Relaxed structures: AgBrCl

One point defect at a time was put into a sheet of AgBrCl: Cl vacancy; Br-on-Cl antisite; Ag vacancy. The perfect cell has 36 atoms. Its lattice was held, and the atoms relaxed.

A sheet of AgBrCl, relaxed in r2SCAN:
36
Lattice="10.7556 7.5124 0 -10.7556 7.5124 0 0 0 16.0422" pbc="T T F"
Cl -3.585 2.852 6.513
Cl 0 2.852 6.513
Cl 3.585 2.852 6.513
Cl -8.963 6.609 6.513
Cl -5.378 6.609 6.513
Cl -1.793 6.609 6.513
Cl 1.793 6.609 6.513
Cl 5.378 6.609 6.513
Cl 8.963 6.609 6.513
Cl -3.585 10.365 6.513
Cl 0 10.365 6.513
Cl 3.585 10.365 6.513
Ag 0 0.036 7.924
Ag -5.378 3.792 7.924
Ag -1.793 3.792 7.924
Ag 1.793 3.792 7.924
Ag 5.378 3.792 7.924
Ag -7.17 7.548 7.924
Ag -3.585 7.548 7.924
Ag 0 7.548 7.924
Ag 3.585 7.548 7.924
Ag 7.17 7.548 7.924
Ag -1.793 11.304 7.924
Ag 1.793 11.304 7.924
Br -3.585 4.709 9.541
Br 0 4.709 9.541
Br 3.585 4.709 9.541
Br -8.963 8.465 9.541
Br -5.378 8.465 9.541
Br -1.793 8.465 9.541
Br 1.793 8.465 9.541
Br 5.378 8.465 9.541
Br 8.963 8.465 9.541
Br -3.585 12.221 9.541
Br 0 12.221 9.541
Br 3.585 12.221 9.541

A sheet of AgBrCl, relaxed in PBEsol:
36
Lattice="10.6115 7.4639 0 -10.6115 7.4639 0 0 0 16.0422" pbc="T T F"
Cl -3.537 2.83 6.533
Cl 0 2.83 6.533
Cl 3.537 2.83 6.533
Cl -8.843 6.562 6.533
Cl -5.306 6.562 6.533
Cl -1.769 6.562 6.533
Cl 1.769 6.562 6.533
Cl 5.306 6.562 6.533
Cl 8.843 6.562 6.533
Cl -3.537 10.294 6.533
Cl 0 10.294 6.533
Cl 3.537 10.294 6.533
Ag 0 0.024 7.93
Ag -5.306 3.756 7.93
Ag -1.769 3.756 7.93
Ag 1.769 3.756 7.93
Ag 5.306 3.756 7.93
Ag -7.074 7.488 7.93
Ag -3.537 7.488 7.93
Ag 0 7.488 7.93
Ag 3.537 7.488 7.93
Ag 7.074 7.488 7.93
Ag -1.769 11.22 7.93
Ag 1.769 11.22 7.93
Br -3.537 4.693 9.515
Br 0 4.693 9.515
Br 3.537 4.693 9.515
Br -8.843 8.425 9.515
Br -5.306 8.425 9.515
Br -1.769 8.425 9.515
Br 1.769 8.425 9.515
Br 5.306 8.425 9.515
Br 8.843 8.425 9.515
Br -3.537 12.157 9.515
Br 0 12.157 9.515
Br 3.537 12.157 9.515

A neutral Cl vacancy in a sheet of AgBrCl, 36-atom cell, relaxed in r2SCAN:
35
Lattice="10.7556 7.5124 0 -10.7556 7.5124 0 0 0 16.0422" pbc="T T F"
Cl -8.932 6.59 6.419
Cl 8.932 6.59 6.419
Cl 0 10.272 6.44
Cl -5.353 6.568 6.484
Cl 5.353 6.568 6.484
Cl -3.641 10.333 6.504
Cl 3.641 10.333 6.504
Cl -3.581 2.926 6.554
Cl 3.581 2.926 6.554
Cl -1.799 6.479 6.629
Cl 1.799 6.479 6.629
Ag -7.14 7.59 7.826
Ag 7.14 7.59 7.826
Ag -1.786 11.242 7.827
Ag 1.786 11.242 7.827
Ag 0 14.936 7.837
Ag -5.388 3.82 7.978
Ag 5.388 3.82 7.978
Ag 0 7.441 8.013
Ag -3.626 7.496 7.979
Ag 3.626 7.496 7.979
Ag -1.982 3.892 8.132
Ag 1.982 3.892 8.132
Br -9.008 8.573 9.337
Br 9.008 8.573 9.337
Br 0 12.205 9.421
Br 0 4.625 9.522
Br -5.426 8.528 9.526
Br 5.426 8.528 9.526
Br -3.448 12.24 9.486
Br 3.448 12.24 9.486
Br -1.797 8.447 9.553
Br 1.797 8.447 9.553
Br -3.888 4.85 9.788
Br 3.888 4.85 9.788

A neutral Cl vacancy in a sheet of AgBrCl, 36-atom cell, relaxed in PBEsol:
35
Lattice="10.6115 7.4639 0 -10.6115 7.4639 0 0 0 16.0422" pbc="T T F"
Cl -8.798 6.537 6.427
Cl 8.798 6.537 6.427
Cl -5.282 6.528 6.503
Cl 5.282 6.528 6.503
Cl 0 10.201 6.452
Cl -3.6 10.256 6.502
Cl 3.6 10.256 6.502
Cl -3.533 2.929 6.588
Cl 3.533 2.929 6.588
Cl -1.777 6.385 6.677
Cl 1.777 6.385 6.677
Ag -7.05 7.543 7.82
Ag 7.05 7.543 7.82
Ag -1.778 11.148 7.814
Ag 1.778 11.148 7.814
Ag 0 14.799 7.837
Ag -5.338 3.797 7.989
Ag 5.338 3.797 7.989
Ag -3.574 7.423 7.993
Ag 0 7.351 8.036
Ag 3.574 7.423 7.993
Ag -1.983 3.846 8.193
Ag 1.983 3.846 8.193
Br -8.898 8.562 9.277
Br 8.898 8.562 9.277
Br 0 12.124 9.362
Br 0 4.581 9.531
Br -1.773 8.406 9.525
Br 1.773 8.406 9.525
Br -5.357 8.503 9.48
Br 5.357 8.503 9.48
Br -3.365 12.187 9.469
Br 3.365 12.187 9.469
Br -3.876 4.867 9.771
Br 3.876 4.867 9.771

A neutral Br-on-Cl antisite in a sheet of AgBrCl, 36-atom cell, relaxed in r2SCAN:
36
Lattice="10.7556 7.5124 0 -10.7556 7.5124 0 0 0 16.0422" pbc="T T F"
Br 0 2.855 6.32
Cl -3.602 2.866 6.503
Cl 3.602 2.866 6.503
Cl -8.956 6.59 6.526
Cl -5.378 6.612 6.524
Cl -1.798 6.624 6.511
Cl 1.798 6.624 6.511
Cl 5.378 6.612 6.524
Cl 8.956 6.59 6.526
Cl -3.58 10.364 6.523
Cl 0 10.363 6.523
Cl 3.58 10.364 6.523
Ag 0 0.008 7.943
Ag -5.388 3.792 7.936
Ag -1.809 3.81 7.897
Ag 1.809 3.81 7.897
Ag 5.388 3.792 7.936
Ag -7.172 7.539 7.938
Ag 7.172 7.539 7.938
Ag -3.585 7.55 7.934
Ag 0 7.559 7.924
Ag 3.585 7.55 7.934
Ag -1.789 11.3 7.939
Ag 1.789 11.3 7.939
Br -3.59 4.704 9.549
Br 0 4.696 9.503
Br 3.59 4.704 9.549
Br -8.962 8.474 9.542
Br -5.38 8.464 9.55
Br 5.38 8.464 9.55
Br 8.962 8.474 9.542
Br -1.794 8.46 9.554
Br 1.794 8.46 9.554
Br -3.578 12.218 9.561
Br 0 12.217 9.561
Br 3.578 12.218 9.561

A neutral Br-on-Cl antisite in a sheet of AgBrCl, 36-atom cell, relaxed in PBEsol:
36
Lattice="10.6115 7.4639 0 -10.6115 7.4639 0 0 0 16.0422" pbc="T T F"
Br 0 2.822 6.354
Cl -3.552 2.846 6.522
Cl 3.552 2.846 6.522
Cl -8.837 6.548 6.543
Cl 8.837 6.548 6.543
Cl -5.307 6.565 6.543
Cl -1.773 6.574 6.532
Cl 1.773 6.574 6.532
Cl 5.307 6.565 6.543
Cl -3.532 10.295 6.541
Cl 0 10.292 6.541
Cl 3.532 10.295 6.541
Ag 0 0.01 7.94
Ag -5.316 3.757 7.942
Ag -1.787 3.775 7.907
Ag 1.787 3.775 7.907
Ag 5.316 3.757 7.942
Ag -7.076 7.478 7.944
Ag -3.538 7.49 7.939
Ag 0 7.497 7.93
Ag 3.538 7.49 7.939
Ag 7.076 7.478 7.944
Ag -1.765 11.217 7.942
Ag 1.765 11.217 7.942
Br -3.545 4.689 9.527
Br 0 4.676 9.482
Br 3.545 4.689 9.527
Br -8.842 8.432 9.517
Br -5.308 8.424 9.523
Br -1.769 8.42 9.527
Br 1.769 8.42 9.527
Br 5.308 8.424 9.523
Br 8.842 8.432 9.517
Br -3.528 12.152 9.534
Br 0 12.154 9.531
Br 3.528 12.152 9.534

A neutral Ag vacancy in a sheet of AgBrCl, 36-atom cell, relaxed in r2SCAN:
35
Lattice="10.7556 7.5124 0 -10.7556 7.5124 0 0 0 16.0422" pbc="T T F"
Cl 0 2.993 6.425
Cl -3.591 2.954 6.46
Cl 3.591 2.954 6.46
Cl -1.758 6.643 6.515
Cl 1.758 6.643 6.515
Cl 0 10.424 6.526
Cl -8.792 6.494 6.559
Cl 8.792 6.494 6.559
Cl -5.425 6.656 6.582
Cl 5.425 6.656 6.582
Cl -3.552 10.365 6.552
Cl 3.552 10.365 6.552
Ag -1.775 3.723 7.926
Ag 1.775 3.723 7.926
Ag -5.385 3.785 7.93
Ag 5.385 3.785 7.93
Ag -7.217 7.494 7.93
Ag 7.217 7.494 7.93
Ag -3.519 7.576 7.947
Ag 3.519 7.576 7.947
Ag -1.778 11.413 7.912
Ag 1.778 11.413 7.912
Ag 0 7.582 7.963
Br -8.933 8.432 9.39
Br 8.933 8.432 9.39
Br -3.556 4.677 9.521
Br 3.556 4.677 9.521
Br -5.479 8.427 9.467
Br 5.479 8.427 9.467
Br 0 12.269 9.541
Br 0 4.624 9.553
Br -1.772 8.475 9.615
Br 1.772 8.475 9.615
Br -3.594 12.133 9.606
Br 3.594 12.133 9.606

A neutral Ag vacancy in a sheet of AgBrCl, 36-atom cell, relaxed in PBEsol:
35
Lattice="10.6115 7.4639 0 -10.6115 7.4639 0 0 0 16.0422" pbc="T T F"
Cl 0 2.992 6.43
Cl -3.548 2.94 6.479
Cl 3.548 2.94 6.479
Cl -1.744 6.616 6.536
Cl 1.744 6.616 6.536
Cl 0 10.341 6.545
Cl -8.679 6.406 6.562
Cl 8.679 6.406 6.562
Cl -5.329 6.607 6.611
Cl 5.329 6.607 6.611
Cl -3.509 10.308 6.569
Cl 3.509 10.308 6.569
Ag -5.312 3.749 7.94
Ag -1.748 3.667 7.947
Ag 1.748 3.667 7.947
Ag 5.312 3.749 7.94
Ag -7.129 7.432 7.924
Ag 7.129 7.432 7.924
Ag -1.75 11.362 7.893
Ag 1.75 11.362 7.893
Ag -3.466 7.517 7.964
Ag 0 7.539 7.975
Ag 3.466 7.517 7.964
Br -8.836 8.408 9.357
Br -5.402 8.379 9.436
Br 5.402 8.379 9.436
Br 8.836 8.408 9.357
Br -3.511 4.641 9.506
Br 0 4.614 9.533
Br 3.511 4.641 9.506
Br 0 12.191 9.526
Br -1.763 8.433 9.602
Br 1.763 8.433 9.602
Br -3.548 12.062 9.581
Br 3.548 12.062 9.581
